Relaxed structures: TiNiSi

In TiNiSi, a fraction x of the Ti atoms was replaced by Hf. Every composition used one cell of 12 atoms with 4 of these sites, and the atoms and the lattice relaxed.

HfTiNi2Si2 (P-4m2), relaxed in PBEsol (VASP):
{"group": "P-4m2", "cell": {"a": 3.977, "c": 5.624}, "sites": [["Hf", "1b", 0.5, 0.5, 0], ["Ni", "2g", 0, 0.5, 0.2606], ["Si", "1a", 0, 0, 0], ["Si", "1c", 0.5, 0.5, 0.5], ["Ti", "1d", 0, 0, 0.5]]}
